Relaxed structures: NbW3

One point defect at a time was put into NbW3: Nb vacancy; W vacancy (next to 4 Nb and 4 W); Nb-on-W antisite (next to 4 Nb and 4 W). The perfect cell has 32 atoms. Its lattice was held, and the atoms relaxed.

A neutral Nb vacancy in NbW3 (Fm-3m), 32-atom cell, relaxed in r2SCAN:
{"group": "Fm-3m", "cell": {"a": 12.78}, "sites": [["Nb", "4b", 0, 0, 0.5], ["Nb", "24d", 0, 0.25, 0.25], ["W", "8c", 0.25, 0.25, 0.25], ["W", "24e", 0, 0, 0.2483], ["W", "32f", 0.1227, 0.1227, 0.1227], ["W", "32f", 0.1255, 0.1255, 0.3745]]}

A neutral Nb vacancy in NbW3 (Fm-3m), 32-atom cell, relaxed in PBEsol:
{"group": "Fm-3m", "cell": {"a": 12.711}, "sites": [["Nb", "4b", 0, 0, 0.5], ["Nb", "24d", 0, 0.25, 0.25], ["W", "8c", 0.25, 0.25, 0.25], ["W", "24e", 0, 0, 0.2483], ["W", "32f", 0.1228, 0.1228, 0.1228], ["W", "32f", 0.1254, 0.1254, 0.3746]]}

A neutral W vacancy (next to 4 Nb and 4 W) in NbW3 (Fm-3m), 32-atom cell, relaxed in r2SCAN:
{"group": "F-43m", "cell": {"a": 12.78}, "sites": [["Nb", "16e", 0.1199, 0.1199, 0.1199], ["Nb", "16e", 0.1247, 0.1247, 0.6247], ["W", "4b", 0, 0, 0.5], ["W", "4c", 0.25, 0.25, 0.25], ["W", "4d", 0.25, 0.25, 0.75], ["W", "16e", 0.1257, 0.1257, 0.8743], ["W", "16e", 0.1265, 0.1265, 0.3735], ["W", "24f", 0, 0, 0.2503], ["W", "24g", 0.0005, 0.25, 0.25]]}

A neutral W vacancy (next to 4 Nb and 4 W) in NbW3 (Fm-3m), 32-atom cell, relaxed in PBEsol:
{"group": "F-43m", "cell": {"a": 12.711}, "sites": [["Nb", "16e", 0.1202, 0.1202, 0.1202], ["Nb", "16e", 0.1248, 0.1248, 0.6248], ["W", "4b", 0, 0, 0.5], ["W", "4c", 0.25, 0.25, 0.25], ["W", "4d", 0.25, 0.25, 0.75], ["W", "16e", 0.1255, 0.1255, 0.8745], ["W", "16e", 0.1263, 0.1263, 0.3737], ["W", "24f", 0, 0, 0.2503], ["W", "24g", 0.0005, 0.25, 0.25]]}

A neutral Nb-on-W antisite (next to 4 Nb and 4 W) in NbW3 (Fm-3m), 32-atom cell, relaxed in r2SCAN:
{"group": "F-43m", "cell": {"a": 12.78}, "sites": [["Nb", "4a", 0, 0, 0], ["Nb", "16e", 0.1248, 0.1248, 0.6248], ["Nb", "16e", 0.1256, 0.1256, 0.1256], ["W", "4b", 0, 0, 0.5], ["W", "4c", 0.25, 0.25, 0.25], ["W", "4d", 0.25, 0.25, 0.75], ["W", "16e", 0.1248, 0.1248, 0.3752], ["W", "16e", 0.1259, 0.1259, 0.8741], ["W", "24f", 0, 0, 0.2503], ["W", "24g", 0.0001, 0.25, 0.25]]}

A neutral Nb-on-W antisite (next to 4 Nb and 4 W) in NbW3 (Fm-3m), 32-atom cell, relaxed in PBEsol:
{"group": "F-43m", "cell": {"a": 12.711}, "sites": [["Nb", "4a", 0, 0, 0], ["Nb", "16e", 0.1248, 0.1248, 0.6248], ["Nb", "16e", 0.1255, 0.1255, 0.1255], ["W", "4b", 0, 0, 0.5], ["W", "4c", 0.25, 0.25, 0.25], ["W", "4d", 0.25, 0.25, 0.75], ["W", "16e", 0.1248, 0.1248, 0.3752], ["W", "16e", 0.1258, 0.1258, 0.8742], ["W", "24f", 0, 0, 0.2503], ["W", "24g", 0.0001, 0.25, 0.25]]}
